Relaxed structures: ZrMoN2

In ZrMoN2, one N atom in 18 was replaced by B, C or O. All runs used one cell of 36 atoms, in which the atoms and the lattice relaxed.

ZrMoN2 (P-6m2), relaxed in r2SCAN:
{"group": "P-6m2", "cell": {"a": 2.977, "c": 5.707}, "sites": [["Mo", "1c", "1/3", "2/3", 0], ["N", "2g", 0, 0, 0.2239], ["Zr", "1f", "2/3", "1/3", 0.5]]}

ZrMoN2 (P-6m2), relaxed in r2SCAN+D3(BJ):
{"group": "P-6m2", "cell": {"a": 2.969, "c": 5.678}, "sites": [["Mo", "1d", "1/3", "2/3", 0.5], ["N", "2g", 0, 0, 0.2753], ["Zr", "1e", "2/3", "1/3", 0]]}

B substituting for N in ZrMoN2 (P-6m2), 1 in 18, relaxed in r2SCAN:
{"group": "R3m", "cell": {"a": 8.995, "c": 16.965}, "sites": [["B", "3a", 0, 0, 0.9075], ["Mo", "9b", 0.2211, 0.4422, 0.5001], ["Mo", "9b", 0.2213, 0.1107, 0.1673], ["Mo", "9b", 0.2221, 0.1111, 0.4992], ["N", "3a", 0, 0, 0.092], ["N", "3a", 0, 0, 0.2427], ["N", "3a", 0, 0, 0.4239], ["N", "3a", 0, 0, 0.5753], ["N", "3a", 0, 0, 0.7568], ["N", "18c", 0.0023, 0.3334, 0.2426], ["N", "18c", 0.0025, 0.3356, 0.7577], ["Zr", "9b", 0.109, 0.5545, 0.6661], ["Zr", "9b", 0.111, 0.5555, 0.0005], ["Zr", "9b", 0.111, 0.222, 0.6667]]}

B substituting for N in ZrMoN2 (P-6m2), 1 in 18, relaxed in PBEsol:
{"group": "R3m", "cell": {"a": 8.977, "c": 16.657}, "sites": [["B", "3a", 0, 0, 0.9074], ["Mo", "9b", 0.22, 0.44, 0.4996], ["Mo", "9b", 0.2213, 0.1107, 0.1675], ["Mo", "9b", 0.2219, 0.1109, 0.4994], ["N", "3a", 0, 0, 0.0906], ["N", "3a", 0, 0, 0.2439], ["N", "3a", 0, 0, 0.4228], ["N", "3a", 0, 0, 0.5772], ["N", "3a", 0, 0, 0.7555], ["N", "18c", 0.0018, 0.3334, 0.2438], ["N", "18c", 0.0027, 0.3359, 0.7566], ["Zr", "9b", 0.1089, 0.5544, 0.6662], ["Zr", "9b", 0.111, 0.5555, 0.0005], ["Zr", "9b", 0.1111, 0.2221, 0.6669]]}

B substituting for N in ZrMoN2 (P-6m2), 1 in 18, relaxed in r2SCAN+D3(BJ):
{"group": "R3m", "cell": {"a": 8.963, "c": 16.905}, "sites": [["B", "3a", 0, 0, 0.9075], ["Mo", "9b", 0.221, 0.442, 0.5], ["Mo", "9b", 0.2214, 0.1107, 0.1673], ["Mo", "9b", 0.2222, 0.4444, 0.1659], ["N", "3a", 0, 0, 0.0917], ["N", "3a", 0, 0, 0.2428], ["N", "3a", 0, 0, 0.4239], ["N", "3a", 0, 0, 0.5756], ["N", "3a", 0, 0, 0.7566], ["N", "18c", 0.0022, 0.3334, 0.2428], ["N", "18c", 0.0025, 0.3357, 0.7576], ["Zr", "9b", 0.109, 0.5545, 0.6661], ["Zr", "9b", 0.111, 0.5555, 0.0006], ["Zr", "9b", 0.111, 0.222, 0.6667]]}

C substituting for N in ZrMoN2 (P-6m2), 1 in 18, relaxed in r2SCAN:
{"group": "R3m", "cell": {"a": 8.954, "c": 17.061}, "sites": [["C", "3a", 0, 0, 0.9077], ["Mo", "9b", 0.221, 0.1105, 0.8339], ["Mo", "9b", 0.2218, 0.1109, 0.167], ["Mo", "9b", 0.2221, 0.111, 0.4994], ["N", "3a", 0, 0, 0.092], ["N", "3a", 0, 0, 0.2418], ["N", "3a", 0, 0, 0.4247], ["N", "3a", 0, 0, 0.5746], ["N", "3a", 0, 0, 0.7575], ["N", "18c", 0.0011, 0.334, 0.7584], ["N", "18c", 0.0013, 0.3334, 0.2419], ["Zr", "9b", 0.1108, 0.5554, 0.6662], ["Zr", "9b", 0.111, 0.5555, 0.0003], ["Zr", "9b", 0.1111, 0.2222, 0.6665]]}

C substituting for N in ZrMoN2 (P-6m2), 1 in 18, relaxed in r2SCAN+D3(BJ):
{"group": "R3m", "cell": {"a": 8.927, "c": 16.977}, "sites": [["C", "3a", 0, 0, 0.9078], ["Mo", "9b", 0.221, 0.1105, 0.8338], ["Mo", "9b", 0.2218, 0.1109, 0.167], ["Mo", "9b", 0.222, 0.111, 0.4994], ["N", "3a", 0, 0, 0.0918], ["N", "3a", 0, 0, 0.242], ["N", "3a", 0, 0, 0.4244], ["N", "3a", 0, 0, 0.5748], ["N", "3a", 0, 0, 0.7573], ["N", "18c", 0.0011, 0.334, 0.7582], ["N", "18c", 0.0013, 0.3333, 0.2421], ["Zr", "9b", 0.1108, 0.5554, 0.6663], ["Zr", "9b", 0.111, 0.5555, 0.0003], ["Zr", "9b", 0.1111, 0.5556, 0.3332]]}

O substituting for N in ZrMoN2 (P-6m2), 1 in 18, relaxed in r2SCAN:
{"group": "R3m", "cell": {"a": 8.966, "c": 17.04}, "sites": [["Mo", "9b", 0.2177, 0.4354, 0.4969], ["Mo", "9b", 0.2218, 0.4436, 0.1673], ["Mo", "9b", 0.2219, 0.1109, 0.1666], ["N", "3a", 0, 0, 0.0914], ["N", "3a", 0, 0, 0.2418], ["N", "3a", 0, 0, 0.4254], ["N", "3a", 0, 0, 0.5755], ["N", "3a", 0, 0, 0.7613], ["N", "18c", 0.0013, 0.3365, 0.7574], ["N", "18c", 0.0014, 0.3345, 0.575], ["O", "3a", 0, 0, 0.9156], ["Zr", "9b", 0.1101, 0.555, 0.6673], ["Zr", "9b", 0.1106, 0.5553, 0.9997], ["Zr", "9b", 0.1108, 0.2215, 0.6671]]}

O substituting for N in ZrMoN2 (P-6m2), 1 in 18, relaxed in PBEsol:
{"group": "R3m", "cell": {"a": 9.036, "c": 16.493}, "sites": [["Mo", "9b", 0.2118, 0.4237, 0.4905], ["Mo", "9b", 0.2173, 0.1086, 0.1682], ["Mo", "9b", 0.2211, 0.4423, 0.1673], ["N", "3a", 0, 0, 0.0895], ["N", "3a", 0, 0, 0.2453], ["N", "3a", 0, 0, 0.4234], ["N", "3a", 0, 0, 0.5786], ["N", "3a", 0, 0, 0.7609], ["N", "18c", 0.0003, 0.3328, 0.9108], ["N", "18c", 0.0025, 0.3267, 0.0882], ["O", "3a", 0, 0, 0.9254], ["Zr", "9b", 0.109, 0.5545, 0.0009], ["Zr", "9b", 0.1101, 0.2201, 0.6676], ["Zr", "9b", 0.1102, 0.5551, 0.6664]]}

O substituting for N in ZrMoN2 (P-6m2), 1 in 18, relaxed in r2SCAN+D3(BJ):
{"group": "R3m", "cell": {"a": 8.937, "c": 16.965}, "sites": [["Mo", "9b", 0.2177, 0.4355, 0.4969], ["Mo", "9b", 0.2218, 0.4437, 0.1673], ["Mo", "9b", 0.2218, 0.1109, 0.1666], ["N", "3a", 0, 0, 0.0912], ["N", "3a", 0, 0, 0.242], ["N", "3a", 0, 0, 0.4252], ["N", "3a", 0, 0, 0.5757], ["N", "3a", 0, 0, 0.7611], ["N", "18c", 0.0014, 0.3365, 0.7572], ["N", "18c", 0.0014, 0.3345, 0.5752], ["O", "3a", 0, 0, 0.9155], ["Zr", "9b", 0.1101, 0.555, 0.6673], ["Zr", "9b", 0.1106, 0.5553, 0.9997], ["Zr", "9b", 0.1108, 0.2215, 0.6671]]}
